Relaxed structures: NaBaAs

In NaBaAs, every As atom was replaced by P, Sb or Bi. Each began in the structure of NaBaAs, and the atoms and the lattice relaxed within its symmetry.

NaBaAs (P4/nmm), relaxed in PBEsol (VASP):
{"group": "P4/nmm", "origin": 2, "cell": {"a": 4.706, "c": 7.997}, "sites": [["As", "2c", 0.25, 0.25, 0.2444], ["Ba", "2c", 0.25, 0.25, 0.6572], ["Na", "2a", 0.25, 0.75, 0]]}

NaBaAs (P4/nmm), relaxed in vdW-DF3-opt2 (Quantum ESPRESSO):
{"group": "P4/nmm", "origin": 2, "cell": {"a": 4.725, "c": 7.972}, "sites": [["As", "2c", 0.25, 0.25, 0.2429], ["Ba", "2c", 0.25, 0.25, 0.6579], ["Na", "2a", 0.25, 0.75, 0]]}

NaBaAs (P4/nmm), relaxed in LDA (SIESTA):
{"group": "P4/nmm", "origin": 2, "cell": {"a": 4.659, "c": 7.86}, "sites": [["As", "2c", 0.25, 0.25, 0.2413], ["Ba", "2c", 0.25, 0.25, 0.6594], ["Na", "2a", 0.25, 0.75, 0]]}

NaBaP (P4/nmm), relaxed in PBEsol (VASP):
{"group": "P4/nmm", "origin": 2, "cell": {"a": 4.598, "c": 7.832}, "sites": [["Ba", "2c", 0.25, 0.25, 0.6556], ["Na", "2a", 0.25, 0.75, 0], ["P", "2c", 0.25, 0.25, 0.2437]]}

NaBaP (P4/nmm), relaxed in vdW-DF3-opt2 (Quantum ESPRESSO):
{"group": "P4/nmm", "origin": 2, "cell": {"a": 4.629, "c": 7.837}, "sites": [["Ba", "2c", 0.25, 0.25, 0.6564], ["Na", "2a", 0.25, 0.75, 0], ["P", "2c", 0.25, 0.25, 0.2426]]}

NaBaP (P4/nmm), relaxed in LDA (SIESTA):
{"group": "P4/nmm", "origin": 2, "cell": {"a": 4.559, "c": 7.721}, "sites": [["Ba", "2c", 0.25, 0.25, 0.6576], ["Na", "2a", 0.25, 0.75, 0], ["P", "2c", 0.25, 0.25, 0.2406]]}

NaBaSb (P4/nmm), relaxed in PBEsol (VASP):
{"group": "P4/nmm", "origin": 2, "cell": {"a": 4.963, "c": 8.39}, "sites": [["Ba", "2c", 0.25, 0.25, 0.6608], ["Na", "2a", 0.25, 0.75, 0], ["Sb", "2c", 0.25, 0.25, 0.2444]]}

NaBaSb (P4/nmm), relaxed in vdW-DF3-opt2 (Quantum ESPRESSO):
{"group": "P4/nmm", "origin": 2, "cell": {"a": 4.989, "c": 8.371}, "sites": [["Ba", "2c", 0.25, 0.25, 0.6615], ["Na", "2a", 0.25, 0.75, 0], ["Sb", "2c", 0.25, 0.25, 0.2432]]}

NaBaSb (P4/nmm), relaxed in LDA (SIESTA):
{"group": "P4/nmm", "origin": 2, "cell": {"a": 4.909, "c": 8.225}, "sites": [["Ba", "2c", 0.25, 0.25, 0.6633], ["Na", "2a", 0.25, 0.75, 0], ["Sb", "2c", 0.25, 0.25, 0.242]]}

NaBaBi (P4/nmm), relaxed in PBEsol (VASP):
{"group": "P4/nmm", "origin": 2, "cell": {"a": 5.041, "c": 8.516}, "sites": [["Ba", "2c", 0.25, 0.25, 0.6619], ["Bi", "2c", 0.25, 0.25, 0.2455], ["Na", "2a", 0.25, 0.75, 0]]}

NaBaBi (P4/nmm), relaxed in vdW-DF3-opt2 (Quantum ESPRESSO):
{"group": "P4/nmm", "origin": 2, "cell": {"a": 5.071, "c": 8.506}, "sites": [["Ba", "2c", 0.25, 0.25, 0.6624], ["Bi", "2c", 0.25, 0.25, 0.2443], ["Na", "2a", 0.25, 0.75, 0]]}

NaBaBi (P4/nmm), relaxed in LDA (SIESTA):
{"group": "P4/nmm", "origin": 2, "cell": {"a": 4.982, "c": 8.346}, "sites": [["Ba", "2c", 0.25, 0.25, 0.6643], ["Bi", "2c", 0.25, 0.25, 0.2435], ["Na", "2a", 0.25, 0.75, 0]]}

NaBaSb (P4/nmm), held on the lattice of NaBaAs, relaxed in r2SCAN (VASP):
{"group": "P4/nmm", "origin": 2, "cell": {"a": 4.775, "c": 7.961}, "sites": [["Ba", "2c", 0.25, 0.25, 0.664], ["Na", "2a", 0.25, 0.75, 0], ["Sb", "2c", 0.25, 0.25, 0.2373]]}

NaBaSb (P4/nmm), held on the lattice of NaBaAs, relaxed in PBEsol (VASP):
{"group": "P4/nmm", "origin": 2, "cell": {"a": 4.706, "c": 7.997}, "sites": [["Ba", "2c", 0.25, 0.25, 0.6604], ["Na", "2a", 0.25, 0.75, 0], ["Sb", "2c", 0.25, 0.25, 0.2407]]}

NaBaSb (P4/nmm), held on the lattice of NaBaAs, relaxed in vdW-DF3-opt2 (Quantum ESPRESSO):
{"group": "P4/nmm", "origin": 2, "cell": {"a": 4.726, "c": 7.972}, "sites": [["Ba", "2c", 0.25, 0.25, 0.6615], ["Na", "2a", 0.25, 0.75, 0], ["Sb", "2c", 0.25, 0.25, 0.2397]]}

NaBaSb (P4/nmm), held on the lattice of NaBaAs, relaxed in LDA (SIESTA):
{"group": "P4/nmm", "origin": 2, "cell": {"a": 4.66, "c": 7.86}, "sites": [["Ba", "2c", 0.25, 0.25, 0.6623], ["Na", "2a", 0.25, 0.75, 0], ["Sb", "2c", 0.25, 0.25, 0.2381]]}
